Relaxed structures: Ta2Ru5Al3

One point defect at a time was put into Ta2Ru5Al3: Ru vacancy (site 2 of 3); Al-on-Ru antisite (site 2 of 3); Al-on-Ta antisite. The perfect cell has 30 atoms. Its lattice was held, and the atoms relaxed.

A neutral Ru vacancy (site 2 of 3) in Ta2Ru5Al3 (P-1), 30-atom cell, relaxed in r2SCAN:
{"group": "P-1", "cell": {"a": 6.825, "b": 6.851, "c": 9.66, "alpha": 73.52, "beta": 81.61, "gamma": 89.87}, "sites": [["Al", "1c", 0, 0.5, 0], ["Al", "2i", 0.1315, 0.7746, 0.3374], ["Al", "2i", 0.2009, 0.8954, 0.9989], ["Al", "2i", 0.3282, 0.1642, 0.3345], ["Al", "2i", 0.4651, 0.4367, 0.6703], ["Ru", "2i", 0.0609, 0.1298, 0.1679], ["Ru", "2i", 0.1293, 0.2686, 0.8316], ["Ru", "2i", 0.2046, 0.4049, 0.4967], ["Ru", "2i", 0.2691, 0.5352, 0.1665], ["Ru", "2i", 0.3337, 0.6675, 0.833], ["Ru", "2i", 0.3967, 0.7971, 0.5036], ["Ru", "2i", 0.4631, 0.9319, 0.1718], ["Ta", "2i", 0.06, 0.6367, 0.6648], ["Ta", "2i", 0.2655, 0.0405, 0.6609], ["Ta", "2i", 0.3959, 0.2943, 0.9995]]}

A neutral Ru vacancy (site 2 of 3) in Ta2Ru5Al3 (P-1), 30-atom cell, relaxed in PBEsol:
{"group": "P-1", "cell": {"a": 6.798, "b": 6.832, "c": 9.627, "alpha": 73.47, "beta": 81.57, "gamma": 89.87}, "sites": [["Al", "1c", 0, 0.5, 0], ["Al", "2i", 0.1299, 0.7749, 0.3388], ["Al", "2i", 0.202, 0.8963, 0.9986], ["Al", "2i", 0.3262, 0.1631, 0.3354], ["Al", "2i", 0.4643, 0.4359, 0.6703], ["Ru", "2i", 0.0608, 0.1299, 0.1675], ["Ru", "2i", 0.1286, 0.2683, 0.8318], ["Ru", "2i", 0.205, 0.4053, 0.4964], ["Ru", "2i", 0.269, 0.5357, 0.1666], ["Ru", "2i", 0.3339, 0.6677, 0.8328], ["Ru", "2i", 0.3972, 0.7967, 0.5037], ["Ru", "2i", 0.4622, 0.9317, 0.1723], ["Ta", "2i", 0.0603, 0.6369, 0.6649], ["Ta", "2i", 0.2653, 0.0402, 0.6611], ["Ta", "2i", 0.396, 0.2946, 0.9994]]}

A neutral Al-on-Ru antisite (site 2 of 3) in Ta2Ru5Al3 (P-1), 30-atom cell, relaxed in r2SCAN:
{"group": "P-1", "cell": {"a": 6.825, "b": 6.851, "c": 9.66, "alpha": 73.52, "beta": 81.61, "gamma": 89.87}, "sites": [["Al", "1b", 0, 0, 0.5], ["Al", "1c", 0, 0.5, 0], ["Al", "2i", 0.1382, 0.7634, 0.3292], ["Al", "2i", 0.1975, 0.8955, 0], ["Al", "2i", 0.3412, 0.1744, 0.3295], ["Al", "2i", 0.4693, 0.438, 0.6664], ["Ru", "2i", 0.0625, 0.1297, 0.1724], ["Ru", "2i", 0.1311, 0.2654, 0.8354], ["Ru", "2i", 0.2004, 0.3954, 0.4993], ["Ru", "2i", 0.2703, 0.5359, 0.1641], ["Ru", "2i", 0.3319, 0.6655, 0.8341], ["Ru", "2i", 0.3902, 0.8002, 0.5015], ["Ru", "2i", 0.4633, 0.933, 0.1689], ["Ta", "2i", 0.0631, 0.6235, 0.6704], ["Ta", "2i", 0.2748, 0.0395, 0.6682], ["Ta", "2i", 0.3958, 0.2931, 0.0004]]}

A neutral Al-on-Ru antisite (site 2 of 3) in Ta2Ru5Al3 (P-1), 30-atom cell, relaxed in PBEsol:
{"group": "P-1", "cell": {"a": 6.798, "b": 6.832, "c": 9.627, "alpha": 73.47, "beta": 81.57, "gamma": 89.87}, "sites": [["Al", "1b", 0, 0, 0.5], ["Al", "1c", 0, 0.5, 0], ["Al", "2i", 0.1372, 0.7627, 0.3297], ["Al", "2i", 0.1984, 0.8962, 0.9995], ["Al", "2i", 0.3412, 0.1743, 0.3296], ["Al", "2i", 0.4683, 0.4374, 0.6665], ["Ru", "2i", 0.0625, 0.1295, 0.1722], ["Ru", "2i", 0.1305, 0.2652, 0.8356], ["Ru", "2i", 0.2008, 0.3956, 0.4992], ["Ru", "2i", 0.2706, 0.5362, 0.1639], ["Ru", "2i", 0.3317, 0.6656, 0.834], ["Ru", "2i", 0.3902, 0.8001, 0.5015], ["Ru", "2i", 0.4628, 0.9327, 0.1692], ["Ta", "2i", 0.0631, 0.6236, 0.6705], ["Ta", "2i", 0.2747, 0.0393, 0.6683], ["Ta", "2i", 0.3958, 0.2933, 0.0004]]}

A neutral Al-on-Ta antisite in Ta2Ru5Al3 (P-1), 30-atom cell, relaxed in r2SCAN:
30
Lattice="-1.4494 -4.3245 5.0778 6.5003 -2.1622 -0.0062 5.0509 6.4867 5.0717" pbc="T T T"
Ru 5.059 -2.159 0.508
Al 3.639 -0.009 1.015
Ru 2.153 -2.138 1.505
Al 0.724 0.001 2.018
Ru -0.715 -2.149 2.53
Ru 5.794 -0.001 2.515
Ta 4.316 -2.145 3.049
Ta 4.282 2.133 3.06
Ru 2.888 -4.314 3.586
Ru 2.847 -0.008 3.561
Ru 9.382 2.156 3.582
Al 7.905 -0.005 4.044
Al 1.412 -2.162 4.057
Ru 6.525 -2.161 4.542
Ru 6.512 2.157 4.548
Ru 0.011 -4.323 4.576
Al 5.059 -4.326 5.066
Al 5.029 -0.002 5.059
Al 5.062 4.327 5.072
Ru 3.589 -2.172 5.591
Ru 3.583 2.17 5.6
Al 2.191 -0.018 6.098
Al 8.682 2.193 6.092
Ru 0.709 -2.195 6.571
Ru 7.221 0.009 6.569
Ta 5.835 -2.171 7.06
Ta 5.816 2.174 7.102
Ru 4.325 -0.01 7.611
Ta 9.349 0.01 8.139
Al 6.467 0.001 9.147

A neutral Al-on-Ta antisite in Ta2Ru5Al3 (P-1), 30-atom cell, relaxed in PBEsol:
30
Lattice="-1.4444 -4.3093 5.0554 6.4833 -2.1546 -0.0046 5.0389 6.464 5.0509" pbc="T T T"
Ru 5.045 -2.152 0.507
Al 3.626 -0.009 1.017
Ru 2.148 -2.129 1.496
Al 0.723 0.001 2.01
Ru -0.712 -2.141 2.517
Ru 5.781 -0.001 2.505
Ta 4.305 -2.136 3.036
Ta 4.273 2.126 3.048
Ru 2.839 -0.009 3.55
Ru 2.881 -4.299 3.575
Ru 9.357 2.149 3.574
Al 1.411 -2.155 4.036
Al 7.889 -0.004 4.024
Ru 6.51 -2.153 4.524
Ru 6.498 2.15 4.528
Ru 0.014 -4.309 4.556
Al 5.048 -4.309 5.043
Al 5.018 -0.001 5.038
Al 5.05 4.31 5.05
Ru 3.578 -2.163 5.568
Ru 3.573 2.162 5.578
Al 2.182 -0.017 6.077
Al 8.657 2.184 6.074
Ru 0.709 -2.188 6.54
Ru 7.204 0.009 6.538
Ta 5.82 -2.163 7.032
Ta 5.801 2.167 7.073
Ru 4.315 -0.011 7.578
Ta 9.328 0.01 8.106
Al 6.455 0.001 9.102
